Relaxed structures: CdZnIn4O8

Biaxial strain was applied to CdZnIn4O8 in the (0001) plane. Positive strain is tensile. Indices refer to the conventional cell of the ordered crystal (R3m). On the cubic axes of the simpler crystal in which Zn and In aren't told apart, (0001) is of the type {111}. The atoms and the rest of the lattice relaxed, so that the only stress is the imposed one.

CdZnIn4O8 (R3m), relaxed in HSE06 (our DFT code):
{"group": "R3m", "cell": {"a": 6.448, "c": 15.443}, "sites": [["Cd", "3a", 0, 0, 0.0005], ["In", "3a", 0, 0, 0.7582], ["In", "9b", 0.0039, 0.502, 0.8801], ["O", "3a", 0, 0, 0.1406], ["O", "3a", 0, 0, 0.6224], ["O", "9b", 0.0237, 0.5118, 0.1334], ["O", "9b", 0.1852, 0.3703, 0.9595], ["Zn", "3a", 0, 0, 0.3765]]}

CdZnIn4O8 (R3m), relaxed in r2SCAN+rVV10 (our DFT code):
{"group": "R3m", "cell": {"a": 6.441, "c": 15.357}, "sites": [["Cd", "3a", 0, 0, 0.9997], ["In", "3a", 0, 0, 0.7585], ["In", "9b", 0.0037, 0.5019, 0.8801], ["O", "3a", 0, 0, 0.1402], ["O", "3a", 0, 0, 0.6223], ["O", "9b", 0.0251, 0.5126, 0.1327], ["O", "9b", 0.1855, 0.371, 0.9604], ["Zn", "3a", 0, 0, 0.3772]]}

CdZnIn4O8 (R3m), relaxed in AM05 (SIESTA):
{"group": "R3m", "cell": {"a": 6.503, "c": 15.534}, "sites": [["Cd", "3a", 0, 0, 0.9997], ["In", "3a", 0, 0, 0.7588], ["In", "9b", 0.0043, 0.5021, 0.8803], ["O", "3a", 0, 0, 0.1398], ["O", "3a", 0, 0, 0.622], ["O", "9b", 0.0279, 0.5139, 0.1321], ["O", "9b", 0.1856, 0.3712, 0.9609], ["Zn", "3a", 0, 0, 0.3771]]}

CdZnIn4O8 (R3m), -0.8% biaxial strain in the (0001) plane, relaxed in HSE06 (our DFT code):
{"group": "R3m", "cell": {"a": 6.396, "c": 15.56}, "sites": [["Cd", "3a", 0, 0, 0.0019], ["In", "3a", 0, 0, 0.7573], ["In", "9b", 0.0036, 0.5018, 0.8802], ["O", "3a", 0, 0, 0.1407], ["O", "3a", 0, 0, 0.6226], ["O", "9b", 0.0242, 0.5121, 0.133], ["O", "9b", 0.185, 0.3699, 0.9595], ["Zn", "3a", 0, 0, 0.3765]]}

CdZnIn4O8 (R3m), -0.8% biaxial strain in the (0001) plane, relaxed in PBEsol (our DFT code):
{"group": "R3m", "cell": {"a": 6.403, "c": 15.524}, "sites": [["Cd", "3a", 0, 0, 0.0011], ["In", "3a", 0, 0, 0.7578], ["In", "9b", 0.0036, 0.5018, 0.8802], ["O", "3a", 0, 0, 0.14], ["O", "3a", 0, 0, 0.6225], ["O", "9b", 0.0265, 0.5133, 0.1321], ["O", "9b", 0.1851, 0.3702, 0.9606], ["Zn", "3a", 0, 0, 0.3771]]}

CdZnIn4O8 (R3m), -0.8% biaxial strain in the (0001) plane, relaxed in r2SCAN (our DFT code):
{"group": "R3m", "cell": {"a": 6.407, "c": 15.542}, "sites": [["Cd", "3a", 0, 0, 0.0015], ["In", "3a", 0, 0, 0.7575], ["In", "9b", 0.0035, 0.5017, 0.8802], ["O", "3a", 0, 0, 0.1405], ["O", "3a", 0, 0, 0.6224], ["O", "9b", 0.0255, 0.5127, 0.1325], ["O", "9b", 0.1853, 0.3706, 0.9602], ["Zn", "3a", 0, 0, 0.3769]]}

CdZnIn4O8 (R3m), -0.8% biaxial strain in the (0001) plane, relaxed in r2SCAN+rVV10 (our DFT code):
{"group": "R3m", "cell": {"a": 6.39, "c": 15.484}, "sites": [["Cd", "3a", 0, 0, 0.0013], ["In", "3a", 0, 0, 0.7575], ["In", "9b", 0.0034, 0.5017, 0.8802], ["O", "3a", 0, 0, 0.1404], ["O", "3a", 0, 0, 0.6224], ["O", "9b", 0.0257, 0.5128, 0.1323], ["O", "9b", 0.1853, 0.3706, 0.9604], ["Zn", "3a", 0, 0, 0.3771]]}

CdZnIn4O8 (R3m), -0.8% biaxial strain in the (0001) plane, relaxed in AM05 (SIESTA):
{"group": "R3m", "cell": {"a": 6.451, "c": 15.656}, "sites": [["Cd", "3a", 0, 0, 0.0011], ["In", "3a", 0, 0, 0.7579], ["In", "9b", 0.0039, 0.502, 0.8803], ["O", "3a", 0, 0, 0.14], ["O", "3a", 0, 0, 0.6222], ["O", "9b", 0.0283, 0.5141, 0.1318], ["O", "9b", 0.1855, 0.3709, 0.9609], ["Zn", "3a", 0, 0, 0.3771]]}

CdZnIn4O8 (R3m), +0.8% biaxial strain in the (0001) plane, relaxed in HSE06 (our DFT code):
{"group": "R3m", "cell": {"a": 6.499, "c": 15.329}, "sites": [["Cd", "3a", 0, 0, 0.9991], ["In", "3a", 0, 0, 0.7591], ["In", "9b", 0.0042, 0.5021, 0.88], ["O", "3a", 0, 0, 0.1405], ["O", "3a", 0, 0, 0.6223], ["O", "9b", 0.0231, 0.5115, 0.1337], ["O", "9b", 0.1853, 0.3707, 0.9595], ["Zn", "3a", 0, 0, 0.3764]]}

CdZnIn4O8 (R3m), +0.8% biaxial strain in the (0001) plane, relaxed in PBEsol (our DFT code):
{"group": "R3m", "cell": {"a": 6.507, "c": 15.273}, "sites": [["Cd", "3a", 0, 0, 0.9981], ["In", "3a", 0, 0, 0.7598], ["In", "9b", 0.0042, 0.5021, 0.8801], ["O", "3a", 0, 0, 0.1398], ["O", "3a", 0, 0, 0.6222], ["O", "9b", 0.0254, 0.5127, 0.1328], ["O", "9b", 0.1854, 0.3709, 0.9606], ["Zn", "3a", 0, 0, 0.3771]]}

CdZnIn4O8 (R3m), +0.8% biaxial strain in the (0001) plane, relaxed in r2SCAN (our DFT code):
{"group": "R3m", "cell": {"a": 6.51, "c": 15.297}, "sites": [["Cd", "3a", 0, 0, 0.9984], ["In", "3a", 0, 0, 0.7594], ["In", "9b", 0.0041, 0.5021, 0.88], ["O", "3a", 0, 0, 0.1402], ["O", "3a", 0, 0, 0.6222], ["O", "9b", 0.0243, 0.5122, 0.1332], ["O", "9b", 0.1857, 0.3714, 0.9602], ["Zn", "3a", 0, 0, 0.3769]]}

CdZnIn4O8 (R3m), +0.8% biaxial strain in the (0001) plane, relaxed in r2SCAN+rVV10 (our DFT code):
{"group": "R3m", "cell": {"a": 6.493, "c": 15.231}, "sites": [["Cd", "3a", 0, 0, 0.9981], ["In", "3a", 0, 0, 0.7595], ["In", "9b", 0.0041, 0.502, 0.88], ["O", "3a", 0, 0, 0.1401], ["O", "3a", 0, 0, 0.6221], ["O", "9b", 0.0245, 0.5123, 0.133], ["O", "9b", 0.1857, 0.3713, 0.9604], ["Zn", "3a", 0, 0, 0.3772]]}

CdZnIn4O8 (R3m), +0.8% biaxial strain in the (0001) plane, relaxed in AM05 (SIESTA):
{"group": "R3m", "cell": {"a": 6.556, "c": 15.417}, "sites": [["Cd", "3a", 0, 0, 0.9985], ["In", "3a", 0, 0, 0.7596], ["In", "9b", 0.0045, 0.5023, 0.8802], ["O", "3a", 0, 0, 0.1398], ["O", "3a", 0, 0, 0.6218], ["O", "9b", 0.0272, 0.5136, 0.1325], ["O", "9b", 0.1857, 0.3713, 0.9609], ["Zn", "3a", 0, 0, 0.3769]]}

CdZnIn4O8 (R3m), +1.6% biaxial strain in the (0001) plane, relaxed in HSE06 (our DFT code):
{"group": "R3m", "cell": {"a": 6.551, "c": 15.216}, "sites": [["Cd", "3a", 0, 0, 0.9979], ["In", "3a", 0, 0, 0.76], ["In", "9b", 0.0045, 0.5023, 0.88], ["O", "3a", 0, 0, 0.1404], ["O", "3a", 0, 0, 0.6222], ["O", "9b", 0.0224, 0.5112, 0.1341], ["O", "9b", 0.1855, 0.371, 0.9595], ["Zn", "3a", 0, 0, 0.3763]]}

CdZnIn4O8 (R3m), +1.6% biaxial strain in the (0001) plane, relaxed in PBEsol (our DFT code):
{"group": "R3m", "cell": {"a": 6.558, "c": 15.15}, "sites": [["Cd", "3a", 0, 0, 0.9968], ["In", "3a", 0, 0, 0.7608], ["In", "9b", 0.0044, 0.5022, 0.88], ["O", "3a", 0, 0, 0.1397], ["O", "3a", 0, 0, 0.6221], ["O", "9b", 0.0248, 0.5124, 0.1331], ["O", "9b", 0.1856, 0.3711, 0.9606], ["Zn", "3a", 0, 0, 0.377]]}

CdZnIn4O8 (R3m), +1.6% biaxial strain in the (0001) plane, relaxed in r2SCAN (our DFT code):
{"group": "R3m", "cell": {"a": 6.562, "c": 15.177}, "sites": [["Cd", "3a", 0, 0, 0.997], ["In", "3a", 0, 0, 0.7603], ["In", "9b", 0.0044, 0.5022, 0.8799], ["O", "3a", 0, 0, 0.1401], ["O", "3a", 0, 0, 0.622], ["O", "9b", 0.0237, 0.5119, 0.1335], ["O", "9b", 0.1859, 0.3717, 0.9602], ["Zn", "3a", 0, 0, 0.3768]]}

CdZnIn4O8 (R3m), +1.6% biaxial strain in the (0001) plane, relaxed in r2SCAN+rVV10 (our DFT code):
{"group": "R3m", "cell": {"a": 6.545, "c": 15.107}, "sites": [["Cd", "3a", 0, 0, 0.9966], ["In", "3a", 0, 0, 0.7605], ["In", "9b", 0.0044, 0.5022, 0.8799], ["O", "3a", 0, 0, 0.1399], ["O", "3a", 0, 0, 0.622], ["O", "9b", 0.0239, 0.512, 0.1333], ["O", "9b", 0.1858, 0.3716, 0.9604], ["Zn", "3a", 0, 0, 0.3771]]}

CdZnIn4O8 (R3m), +1.6% biaxial strain in the (0001) plane, relaxed in AM05 (SIESTA):
{"group": "R3m", "cell": {"a": 6.608, "c": 15.297}, "sites": [["Cd", "3a", 0, 0, 0.9972], ["In", "3a", 0, 0, 0.7605], ["In", "9b", 0.0048, 0.5024, 0.8801], ["O", "3a", 0, 0, 0.1398], ["O", "3a", 0, 0, 0.6217], ["O", "9b", 0.0267, 0.5134, 0.1328], ["O", "9b", 0.1858, 0.3715, 0.9608], ["Zn", "3a", 0, 0, 0.3768]]}

CdZnIn4O8 (R3m), +1.6% biaxial strain in the (0001) plane, other dimensions held, relaxed in HSE06 (our DFT code):
{"group": "R3m", "cell": {"a": 6.551, "c": 15.444}, "sites": [["Cd", "3a", 0, 0, 0.9993], ["In", "3a", 0, 0, 0.7592], ["In", "9b", 0.0044, 0.5022, 0.88], ["O", "3a", 0, 0, 0.1407], ["O", "3a", 0, 0, 0.6224], ["O", "9b", 0.0227, 0.5113, 0.1342], ["O", "9b", 0.1856, 0.3712, 0.9591], ["Zn", "3a", 0, 0, 0.3758]]}

CdZnIn4O8 (R3m), +1.6% biaxial strain in the (0001) plane, other dimensions held, relaxed in PBEsol (our DFT code):
{"group": "R3m", "cell": {"a": 6.558, "c": 15.398}, "sites": [["Cd", "3a", 0, 0, 0.9985], ["In", "3a", 0, 0, 0.7597], ["In", "9b", 0.0043, 0.5022, 0.8801], ["O", "3a", 0, 0, 0.1401], ["O", "3a", 0, 0, 0.6222], ["O", "9b", 0.0251, 0.5126, 0.1332], ["O", "9b", 0.1856, 0.3713, 0.9601], ["Zn", "3a", 0, 0, 0.3765]]}

CdZnIn4O8 (R3m), +1.6% biaxial strain in the (0001) plane, other dimensions held, relaxed in r2SCAN (our DFT code):
{"group": "R3m", "cell": {"a": 6.562, "c": 15.419}, "sites": [["Cd", "3a", 0, 0, 0.9987], ["In", "3a", 0, 0, 0.7594], ["In", "9b", 0.0043, 0.5021, 0.88], ["O", "3a", 0, 0, 0.1405], ["O", "3a", 0, 0, 0.6222], ["O", "9b", 0.024, 0.512, 0.1336], ["O", "9b", 0.1859, 0.3718, 0.9598], ["Zn", "3a", 0, 0, 0.3763]]}

CdZnIn4O8 (R3m), +1.6% biaxial strain in the (0001) plane, other dimensions held, relaxed in r2SCAN+rVV10 (our DFT code):
{"group": "R3m", "cell": {"a": 6.545, "c": 15.357}, "sites": [["Cd", "3a", 0, 0, 0.9984], ["In", "3a", 0, 0, 0.7595], ["In", "9b", 0.0042, 0.5021, 0.88], ["O", "3a", 0, 0, 0.1404], ["O", "3a", 0, 0, 0.6221], ["O", "9b", 0.0242, 0.5121, 0.1334], ["O", "9b", 0.1858, 0.3717, 0.96], ["Zn", "3a", 0, 0, 0.3766]]}

CdZnIn4O8 (R3m), +1.6% biaxial strain in the (0001) plane, other dimensions held, relaxed in AM05 (SIESTA):
{"group": "R3m", "cell": {"a": 6.608, "c": 15.536}, "sites": [["Cd", "3a", 0, 0, 0.9987], ["In", "3a", 0, 0, 0.7597], ["In", "9b", 0.0047, 0.5023, 0.8802], ["O", "3a", 0, 0, 0.1401], ["O", "3a", 0, 0, 0.6219], ["O", "9b", 0.027, 0.5135, 0.1329], ["O", "9b", 0.1859, 0.3718, 0.9605], ["Zn", "3a", 0, 0, 0.3764]]}
